Relaxed structures: HfZrTi3N5

The amount of C in HfZrTi3N5 was varied, by putting it in place of one N atom (next to 1 Hf, 4 Ti and 1 Zr) in cells of 50, 20 and 10 atoms. In each cell the atoms and the lattice relaxed.

HfZrTi3N5 (I4mm), relaxed in PBEsol (our DFT code):
{"group": "I4mm", "cell": {"a": 3.084, "c": 21.762}, "sites": [["Hf", "2a", 0, 0, 0.601], ["N", "2a", 0, 0, 0.1011], ["N", "2a", 0, 0, 0.2973], ["N", "2a", 0, 0, 0.501], ["N", "2a", 0, 0, 0.7019], ["N", "2a", 0, 0, 0.8988], ["Ti", "2a", 0, 0, 0.2038], ["Ti", "2a", 0, 0, 0.7961], ["Ti", "2a", 0, 0, 0.9996], ["Zr", "2a", 0, 0, 0.3993]]}

HfZrTi3N5 (I4mm), relaxed in optB88-vdW (VASP):
{"group": "I4mm", "cell": {"a": 3.112, "c": 21.984}, "sites": [["Hf", "2a", 0, 0, 0.601], ["N", "2a", 0, 0, 0.1012], ["N", "2a", 0, 0, 0.2975], ["N", "2a", 0, 0, 0.5012], ["N", "2a", 0, 0, 0.7014], ["N", "2a", 0, 0, 0.8987], ["Ti", "2a", 0, 0, 0.2042], ["Ti", "2a", 0, 0, 0.7957], ["Ti", "2a", 0, 0, 0.9996], ["Zr", "2a", 0, 0, 0.3995]]}

HfZrTi3N5 (I4mm), relaxed in HSE06 (our DFT code):
{"group": "I4mm", "cell": {"a": 3.089, "c": 21.841}, "sites": [["Hf", "2a", 0, 0, 0.6009], ["N", "2a", 0, 0, 0.1013], ["N", "2a", 0, 0, 0.2976], ["N", "2a", 0, 0, 0.501], ["N", "2a", 0, 0, 0.7018], ["N", "2a", 0, 0, 0.8985], ["Ti", "2a", 0, 0, 0.2047], ["Ti", "2a", 0, 0, 0.7955], ["Ti", "2a", 0, 0, 0.9994], ["Zr", "2a", 0, 0, 0.3995]]}

C substituting for N (next to 1 Hf, 4 Ti and 1 Zr) in HfZrTi3N5 (I4mm), 4% C, relaxed in r2SCAN (our DFT code):
{"group": "I4", "cell": {"a": 6.94, "c": 22.004}, "sites": [["C", "2a", 0, 0, 0.0991], ["Hf", "2a", 0, 0, 0.9985], ["Hf", "8c", 0.1007, 0.3, 0.4992], ["N", "2a", 0, 0, 0.3036], ["N", "2a", 0, 0, 0.4985], ["N", "2a", 0, 0, 0.7015], ["N", "2a", 0, 0, 0.8976], ["N", "8c", 0.0989, 0.2978, 0.5988], ["N", "8c", 0.0999, 0.3002, 0.8023], ["N", "8c", 0.1, 0.3002, 0.3987], ["N", "8c", 0.1003, 0.3013, 0.2016], ["N", "8c", 0.1004, 0.3014, 0.9984], ["Ti", "2a", 0, 0, 0.3961], ["Ti", "2a", 0, 0, 0.6002], ["Ti", "2a", 0, 0, 0.804], ["Ti", "8c", 0.0921, 0.2913, 0.1001], ["Ti", "8c", 0.1013, 0.301, 0.8954], ["Ti", "8c", 0.1015, 0.3011, 0.3049], ["Zr", "2a", 0, 0, 0.2014], ["Zr", "8c", 0.1006, 0.2999, 0.7004]]}

C substituting for N (next to 1 Hf, 4 Ti and 1 Zr) in HfZrTi3N5 (I4mm), 4% C, relaxed in PBEsol (our DFT code):
{"group": "I4", "cell": {"a": 6.898, "c": 21.819}, "sites": [["C", "2a", 0, 0, 0.0993], ["Hf", "2a", 0, 0, 0.9983], ["Hf", "8c", 0.1005, 0.3, 0.4991], ["N", "2a", 0, 0, 0.3037], ["N", "2a", 0, 0, 0.4988], ["N", "2a", 0, 0, 0.7013], ["N", "2a", 0, 0, 0.8973], ["N", "8c", 0.0993, 0.2981, 0.599], ["N", "8c", 0.0999, 0.3002, 0.8026], ["N", "8c", 0.0999, 0.3001, 0.3982], ["N", "8c", 0.1002, 0.3009, 0.2015], ["N", "8c", 0.1003, 0.301, 0.9985], ["Ti", "2a", 0, 0, 0.3966], ["Ti", "2a", 0, 0, 0.6003], ["Ti", "2a", 0, 0, 0.8034], ["Ti", "8c", 0.0939, 0.2934, 0.1002], ["Ti", "8c", 0.1002, 0.3003, 0.896], ["Ti", "8c", 0.1004, 0.3005, 0.3042], ["Zr", "2a", 0, 0, 0.2017], ["Zr", "8c", 0.1004, 0.2999, 0.7005]]}

C substituting for N (next to 1 Hf, 4 Ti and 1 Zr) in HfZrTi3N5 (I4mm), 4% C, relaxed in HSE06 (our DFT code) (doubtful: the cells may differ in a second way, such as a distortion that only some of them made, so their differences needn't come from the stated change):
{"group": "I4", "cell": {"a": 6.917, "c": 21.912}, "sites": [["C", "2a", 0, 0, 0.0993], ["Hf", "2a", 0, 0, 0.9989], ["Hf", "8c", 0.1009, 0.2997, 0.4995], ["N", "2a", 0, 0, 0.3044], ["N", "2a", 0, 0, 0.4968], ["N", "2a", 0, 0, 0.7037], ["N", "2a", 0, 0, 0.8965], ["N", "8c", 0.0984, 0.3029, 0.3987], ["N", "8c", 0.0986, 0.303, 0.802], ["N", "8c", 0.1004, 0.3017, 0.2016], ["N", "8c", 0.1005, 0.3017, 0.9985], ["N", "8c", 0.101, 0.2994, 0.599], ["Ti", "2a", 0, 0, 0.3959], ["Ti", "2a", 0, 0, 0.6009], ["Ti", "2a", 0, 0, 0.8031], ["Ti", "8c", 0.0891, 0.2881, 0.1004], ["Ti", "8c", 0.1147, 0.3054, 0.8948], ["Ti", "8c", 0.1158, 0.306, 0.3053], ["Zr", "2a", 0, 0, 0.2008], ["Zr", "8c", 0.1004, 0.2994, 0.7001]]}

C substituting for N (next to 1 Hf, 4 Ti and 1 Zr) in HfZrTi3N5 (I4mm), 10% C, relaxed in r2SCAN (our DFT code):
20
Lattice="3.106 3.106 0 3.1063 -3.1063 0 -1.553 -1.553 -11.0173" pbc="T T T"
Ti 1.553 1.553 -11.014
N 1.553 -1.553 -8.774
Zr 0 0 -8.787
Zr 3.106 0 -8.8
N 1.553 1.553 -8.773
N 3.106 0 -6.554
Ti 1.553 -1.553 -6.505
N 0 0 -6.537
Ti 1.553 1.553 -6.517
Ti 0 0 -4.499
Ti 3.106 0 -4.505
N 1.553 1.553 -4.456
N 1.553 -1.553 -4.438
Hf 1.553 -1.553 -2.227
N 0 0 -2.246
N 3.106 0 -2.247
Hf 1.553 1.553 -2.23
N 1.553 -1.553 -0.028
Ti 3.106 0 0
C 1.553 1.553 -0.018

C substituting for N (next to 1 Hf, 4 Ti and 1 Zr) in HfZrTi3N5 (I4mm), 10% C, relaxed in PBEsol (our DFT code):
20
Lattice="3.0874 3.0874 0 3.0877 -3.0877 0 -1.5437 -1.5437 -10.923" pbc="T T T"
Ti 1.544 1.544 -10.92
N 1.544 -1.544 -8.706
Zr 0 0 -8.704
Zr 3.088 0 -8.721
N 1.544 1.544 -8.704
Ti 1.544 -1.544 -6.464
N 0 0 -6.476
N 3.088 0 -6.493
Ti 1.544 1.544 -6.475
Ti 3.088 0 -4.454
N 1.544 -1.544 -4.41
Ti 0 0 -4.448
N 1.544 1.544 -4.426
Hf 1.544 -1.544 -2.21
N 0 0 -2.221
N 3.088 0 -2.221
Hf 1.544 1.544 -2.218
N 1.544 -1.544 -0.022
Ti 3.088 0 0.001
C 1.544 1.544 -0.014

C substituting for N (next to 1 Hf, 4 Ti and 1 Zr) in HfZrTi3N5 (I4mm), 10% C, relaxed in HSE06 (our DFT code):
20
Lattice="3.0902 3.0902 0 3.0906 -3.0906 0 -1.5451 -1.5451 -10.9771" pbc="T T T"
Ti 1.545 -1.545 -10.971
Ti 1.545 1.545 -10.967
Zr 0 0 -8.753
Zr 3.09 0 -8.767
N 1.545 -1.545 -8.738
N 1.545 1.545 -8.737
Ti 1.545 -1.545 -6.479
N 0 0 -6.515
N 3.09 0 -6.532
Ti 1.545 1.545 -6.494
Ti 0 0 -4.489
Ti 3.09 0 -4.497
N 1.545 -1.545 -4.427
N 1.545 1.545 -4.446
Hf 1.545 -1.545 -2.219
N 0 0 -2.241
N 3.09 0 -2.242
Hf 1.545 1.545 -2.222
N 1.545 -1.545 -0.021
C 1.545 1.545 -0.012

C substituting for N (next to 1 Hf, 4 Ti and 1 Zr) in HfZrTi3N5 (I4mm), 20% C, relaxed in r2SCAN (our DFT code):
10
Lattice="0 -3.1076 0 -3.1076 0 0 1.5538 -1.5538 -11.0832" pbc="T T T"
Zr 0 -3.108 -8.835
N -1.554 -1.554 -8.814
N 0 -3.108 -6.577
Ti -1.554 -1.554 -6.541
Ti 0 -3.108 -4.536
N -1.554 -1.554 -4.479
N 0 -3.108 -2.277
Hf -1.554 -1.554 -2.25
Ti 0 -3.108 -0.005
C -1.554 -1.554 -0.019

C substituting for N (next to 1 Hf, 4 Ti and 1 Zr) in HfZrTi3N5 (I4mm), 20% C, relaxed in PBEsol (our DFT code):
10
Lattice="0 -3.0886 0 -3.0886 0 0 1.5443 -1.5443 -10.9895" pbc="T T T"
Zr 0 -3.089 -8.753
N -1.544 -1.544 -8.747
N 0 -3.089 -6.518
Ti -1.544 -1.544 -6.499
Ti 0 -3.089 -4.487
N -1.544 -1.544 -4.448
N 0 -3.089 -2.251
Hf -1.544 -1.544 -2.237
Ti 0 -3.089 -0.002
C -1.544 -1.544 -0.015

C substituting for N (next to 1 Hf, 4 Ti and 1 Zr) in HfZrTi3N5 (I4mm), 20% C, relaxed in optB88-vdW (VASP):
10
Lattice="0 -3.1152 0 -3.1152 0 0 1.5576 -1.5576 -11.1032" pbc="T T T"
Zr 0 -3.115 -8.849
N -1.558 -1.558 -8.835
N 0 -3.115 -6.591
Ti -1.558 -1.558 -6.557
Ti 0 -3.115 -4.54
N -1.558 -1.558 -4.485
N 0 -3.115 -2.277
Hf -1.558 -1.558 -2.257
Ti 0 -3.115 -0.004
C -1.558 -1.558 -0.018

C substituting for N (next to 1 Hf, 4 Ti and 1 Zr) in HfZrTi3N5 (I4mm), 20% C, relaxed in HSE06 (our DFT code):
10
Lattice="0 -3.092 0 -3.092 0 0 1.546 -1.546 -11.0456" pbc="T T T"
Ti 1.546 -1.546 -11.044
Zr 0 -3.092 -8.799
N -1.546 -1.546 -8.782
N 0 -3.092 -6.555
Ti -1.546 -1.546 -6.517
Ti 0 -3.092 -4.53
N -1.546 -1.546 -4.47
N 0 -3.092 -2.271
Hf -1.546 -1.546 -2.246
C -1.546 -1.546 -0.013
